Tetragonal Sr2PVO6 from first principles

The starting structure is that of Sr2MnSbO6 (I4mm), with Mn replaced by V, and Sb replaced by P.

VASP relaxed the atoms and the lattice in PBE+U, with PBE PAW potentials (O, P, V_pv, Sr_sv), a 520 eV cutoff, Gaussian smearing of 0.05 eV, U = 3.25 eV on V d and 4×4×3 k-points along the computed cell's own vectors. r2SCAN was run once at that geometry, with no U, from the same starting spins. The spins are collinear and spin–orbit coupling is left out, so no moment has an orbital part. An atom's moment is the part within a sphere round it, so the atoms' moments needn't add up to the cell's. In a test, such moments on V to Ni lay typically 0.2 to 0.4 μB from measured ordered moments. In a test, a search of spin orders like the one below ended with antiparallel spins for three in four known antiferromagnets, and with parallel ones for seven in eight ferromagnets.

Computing times, on virtual CPUs of a shared server
Method | k-points | Work | Runs | Total CPU time
PBE+U (VASP) | 4×4×3 | 1 cell of 20 atoms, relaxed | 9 | 94 min
r2SCAN (VASP) | 4×4×3 | 1 cell of 20 atoms, fixed geometry | 1 | 18 min
A total includes any relaxation, mostly from another method's geometry, and further runs for band edges, spin states, other properties or references, whose cells and meshes can differ.

The PBE+U formation energy is against the pure elements, each relaxed by the same method but with no U on V. It includes the fitted corrections of Wang et al. (2021) that the Materials Project uses: −0.687 eV for each O and −1.700 eV for each V. In a test on known compounds, such values lay typically 0.05 eV per atom from measured enthalpies, and over 0.18 in one case of ten. It doesn't show whether the crystal is stable against other compounds.

The crystal is tetragonal (I4/mmm). Its 20-atom cell in extended XYZ format, in Å:
20
Lattice="-2.6726 2.6726 -3.8626 2.6726 -2.6726 -3.8626 -5.3452 -5.3452 0" pbc="T T T"
O 0 0 -4
O -1.241 1.241 -5.729
O -3.914 -3.914 -1.866
O 1.241 -1.241 -5.729
O 0 0 -7.458
O -4.104 -4.104 -5.729
O -2.673 -2.673 -0.138
O -3.914 -1.432 -1.866
O -1.241 -1.241 -5.729
O -1.432 -3.914 -1.866
O -2.673 -2.673 -3.595
O -1.432 -1.432 -1.866
P 0 0 -5.729
P -2.673 -2.673 -1.866
V 0 0 -1.866
V -2.673 -2.673 -5.729
Sr -5.345 -2.673 -3.798
Sr -2.673 -5.345 -3.798
Sr 0 -2.673 -3.798
Sr -2.673 0 -3.798

Spin moments in μB, in the same order of atoms:
PBE+U: 0.02 0.01 0.01 0.01 0.02 −0.01 −0.02 −0.01 −0.01 −0.01 −0.02 0.01 0.00 0.00 1.86 −1.86 0.00 0.00 0.00 0.00
r2SCAN: 0.03 0.01 0.01 0.01 0.03 −0.01 −0.03 −0.01 −0.01 −0.01 −0.03 0.01 0.00 0.00 1.81 −1.81 0.00 0.00 0.00 0.00

Property | Method and value
Net spin moment of the 20-atom cell | PBE+U gives 0.00 μB, r2SCAN gives 0.00 μB
Formation energy | PBE+U gives −2.850 eV/atom
Volume | PBE+U gives 11.04 Å³ per atom

In PBE+U the state given has antiparallel spins that cancel, and a gap at the computed k-points. Its spins started with sizes of 3 μB on V. The cell was doubled to hold this order. The crystal was first relaxed from a start with parallel spins, and two other patterns of signs were then tried at that geometry. The lower lay 7 meV per atom of V below the first state, so it was relaxed in its turn and is the one given. The first had parallel spins, with a net moment of 4.00 μB for this cell. So small a difference leaves the true order open. The relaxation kept the symmetry of the atoms and their starting spins. Any distortions of under 0.02 Å were then averaged out. The crystal started in the space group I4mm and ended in I4/mmm. That change may belong to this one state at 0 K, and need not be seen in a sample.